Relaxed structures: Ga2AlAs3

In Ga2AlAs3, one As atom in 24 (site 2 of 3) was replaced by Si or Ge. All runs used one cell of 48 atoms, in which the atoms and the lattice relaxed.

Ga2AlAs3 (C2), relaxed in r2SCAN:
{"group": "C2", "cell": {"a": 12.681, "b": 5.67, "c": 8.017, "beta": 108.41}, "sites": [["Al", "4c", 0.1667, 0.8333, 0.8333], ["As", "4c", 0.0002, 0.5834, 0.75], ["As", "4c", 0.1665, 0.0835, 0.5835], ["As", "4c", 0.1668, 0.0831, 0.0832], ["Ga", "2a", 0, 0.3329, 0], ["Ga", "2b", 0, 0.3334, 0.5], ["Ga", "4c", 0.1666, 0.8335, 0.3337]]}

Ga2AlAs3 (C2), relaxed in PBEsol:
{"group": "C2", "cell": {"a": 12.667, "b": 5.663, "c": 8.008, "beta": 108.4}, "sites": [["Al", "4c", 0.1667, 0.8333, 0.8332], ["As", "4c", 0, 0.5832, 0.7499], ["As", "4c", 0.1665, 0.0838, 0.5833], ["As", "4c", 0.1666, 0.083, 0.0834], ["Ga", "2a", 0, 0.3331, 0], ["Ga", "2b", 0, 0.3335, 0.5], ["Ga", "4c", 0.1666, 0.8334, 0.3338]]}

Si substituting for As (site 2 of 3) in Ga2AlAs3 (C2), 1 in 24, relaxed in r2SCAN:
48
Lattice="2.5295 5.6778 -7.5899 2.5279 -5.6773 -7.5901 -12.6824 -0.0018 -0.013" pbc="T T T"
As -5.725 0.471 -14.552
Al 2.522 -0.94 -13.908
As -1.923 0.463 -13.278
Ga -6.354 -0.949 -12.645
Ga -0.026 1.887 -12.649
As 1.886 0.478 -12.013
Ga 3.79 1.892 -11.384
Ga -2.573 -0.922 -11.329
As -0.655 -2.365 -10.766
As -6.989 0.487 -10.762
Ga 1.249 -0.951 -10.12
Ga -5.026 1.845 -10.112
As 3.16 -2.366 -9.488
Si -3.175 0.485 -9.493
As 3.163 3.316 -9.488
Al -1.277 -3.784 -8.859
Al -7.613 -0.952 -8.875
Al -1.296 1.874 -8.865
As -5.715 -2.37 -8.222
As 0.633 0.48 -8.222
As -5.722 3.313 -8.242
Ga -3.795 -0.926 -7.663
Ga 2.528 -3.786 -7.588
Ga -10.146 1.887 -7.603
Ga -3.818 4.717 -7.594
As -1.921 -2.368 -6.958
As -8.242 0.471 -6.975
As -1.901 3.321 -6.958
Al -6.35 -3.791 -6.325
Al -0.012 -0.951 -6.337
Al -6.338 1.887 -6.339
As 1.893 -2.364 -5.691
As -4.44 0.463 -5.709
As 1.897 3.314 -5.694
Ga -8.883 -0.944 -5.075
Ga -2.547 1.887 -5.068
As -6.991 -2.364 -4.43
As -0.632 0.477 -4.439
As -6.97 3.311 -4.442
Ga -5.081 -0.958 -3.807
Ga 1.265 1.896 -3.797
As -3.169 -2.355 -3.163
As -9.519 0.474 -3.175
Ga -1.267 -0.939 -2.542
Ga -7.614 1.895 -2.542
As -5.71 0.475 -1.905
Al -10.149 -0.944 -1.273
As -1.903 0.472 -0.634

Si substituting for As (site 2 of 3) in Ga2AlAs3 (C2), 1 in 24, relaxed in PBEsol:
48
Lattice="2.526 5.6707 -7.5787 2.5244 -5.6702 -7.5788 -12.6685 -0.0018 -0.0142" pbc="T T T"
As -5.724 0.47 -14.528
Al 2.518 -0.938 -13.887
As -1.922 0.458 -13.257
Ga -6.348 -0.949 -12.626
Ga -0.029 1.883 -12.629
As 1.881 0.479 -11.992
Ga 3.784 1.889 -11.367
Ga -2.571 -0.921 -11.312
As -0.657 -2.36 -10.754
As -6.981 0.491 -10.748
Ga 1.245 -0.951 -10.105
Ga -5.021 1.841 -10.099
As 3.154 -2.364 -9.475
Si -3.173 0.483 -9.481
As 3.157 3.312 -9.475
Al -7.604 -0.952 -8.865
Al -1.297 1.871 -8.853
Al -1.276 -3.778 -8.846
As -5.706 -2.367 -8.211
As 0.634 0.481 -8.212
As -5.713 3.308 -8.234
Ga -3.791 -0.923 -7.653
Ga 2.524 -3.78 -7.577
Ga -10.134 1.886 -7.593
Ga -3.814 4.712 -7.584
As -8.235 0.47 -6.966
As -1.925 -2.365 -6.946
As -1.901 3.316 -6.948
Al -6.343 -3.787 -6.315
Al -0.013 -0.951 -6.329
Al -6.33 1.884 -6.331
As 1.891 -2.361 -5.682
As -4.433 0.458 -5.701
As -10.772 3.307 -5.699
Ga -8.874 -0.943 -5.069
Ga -2.545 1.884 -5.061
As -6.986 -2.359 -4.421
As -0.632 0.478 -4.432
As -6.961 3.309 -4.435
Ga -5.076 -0.957 -3.802
Ga 1.263 1.894 -3.792
As -3.166 -2.351 -3.158
As -9.508 0.475 -3.173
Ga -1.265 -0.937 -2.54
Ga -7.606 1.892 -2.54
As -5.705 0.474 -1.904
Al -10.137 -0.942 -1.271
As -1.898 0.471 -0.635

Ge substituting for As (site 2 of 3) in Ga2AlAs3 (C2), 1 in 24, relaxed in r2SCAN:
48
Lattice="2.5308 5.6812 -7.5944 2.5294 -5.6807 -7.5945 -12.6893 -0.0016 -0.0129" pbc="T T T"
As -5.732 0.471 -14.559
Al 2.525 -0.938 -13.915
As -1.924 0.464 -13.289
Ga -6.358 -0.949 -12.654
Ga -0.024 1.885 -12.654
As 1.887 0.477 -12.018
Ga -2.569 -0.941 -11.354
Ga 3.789 1.895 -11.391
As -0.651 -2.372 -10.773
As -6.999 0.486 -10.77
Ga 1.25 -0.952 -10.126
Ga -5.05 1.861 -10.125
As 3.161 -2.368 -9.494
Ge -3.168 0.495 -9.496
As 3.164 3.32 -9.494
Al -1.277 -3.788 -8.864
Al -7.619 -0.953 -8.881
Al -1.276 1.891 -8.863
As -5.724 -2.376 -8.227
As 0.639 0.48 -8.225
As -5.729 3.32 -8.243
Ga 2.528 -3.787 -7.592
Ga -3.804 -0.944 -7.649
Ga -10.148 1.89 -7.608
Ga -3.819 4.721 -7.601
As -1.919 -2.375 -6.959
As -8.246 0.471 -6.982
As -1.901 3.327 -6.958
Al -6.357 -3.795 -6.327
Al -0.011 -0.952 -6.34
Al -6.343 1.886 -6.345
As 1.894 -2.365 -5.695
As -4.443 0.464 -5.709
As 1.898 3.316 -5.698
Ga -8.89 -0.941 -5.08
Ga -2.544 1.885 -5.072
As -6.997 -2.36 -4.437
As -0.629 0.477 -4.442
As -6.978 3.308 -4.448
Ga -5.085 -0.957 -3.807
Ga 1.267 1.898 -3.8
As -3.168 -2.352 -3.167
As -9.525 0.474 -3.177
Ga -1.265 -0.936 -2.544
Ga -7.619 1.894 -2.544
As -5.713 0.476 -1.906
Al -10.157 -0.941 -1.273
As -1.904 0.472 -0.634

Ge substituting for As (site 2 of 3) in Ga2AlAs3 (C2), 1 in 24, relaxed in PBEsol:
48
Lattice="2.5275 5.6745 -7.5838 2.5261 -5.6738 -7.5837 -12.6762 -0.0016 -0.0141" pbc="T T T"
As -5.731 0.471 -14.537
Al 2.521 -0.936 -13.894
As -1.923 0.46 -13.269
Ga -6.353 -0.949 -12.635
Ga -0.028 1.881 -12.635
As 1.882 0.479 -11.998
Ga 3.783 1.892 -11.375
Ga -2.568 -0.94 -11.339
As -0.652 -2.367 -10.762
As -6.992 0.489 -10.758
Ga 1.247 -0.952 -10.112
Ga -5.046 1.859 -10.112
As 3.155 -2.367 -9.481
Ge -3.165 0.493 -9.484
As 3.159 3.316 -9.481
Al -1.276 -3.782 -8.852
Al -7.611 -0.953 -8.871
Al -1.275 1.889 -8.851
As -5.715 -2.374 -8.217
As 0.641 0.48 -8.215
As -5.721 3.316 -8.236
Ga 2.524 -3.781 -7.581
Ga -3.801 -0.942 -7.639
Ga -10.137 1.889 -7.598
Ga -3.816 4.716 -7.591
As -8.24 0.47 -6.973
As -1.923 -2.372 -6.946
As -1.902 3.324 -6.947
Al -6.351 -3.792 -6.318
Al -0.013 -0.952 -6.333
Al -6.335 1.882 -6.337
As 1.892 -2.363 -5.685
As -4.436 0.459 -5.702
As -10.779 3.309 -5.704
Ga -8.881 -0.94 -5.075
Ga -2.541 1.881 -5.065
As -6.992 -2.356 -4.428
As -0.627 0.478 -4.436
As -6.971 3.306 -4.442
Ga -5.08 -0.956 -3.802
Ga 1.266 1.896 -3.795
As -3.165 -2.348 -3.163
As -9.514 0.475 -3.176
Ga -1.263 -0.935 -2.542
Ga -7.611 1.891 -2.542
As -5.709 0.475 -1.905
Al -10.147 -0.938 -1.271
As -1.899 0.471 -0.635
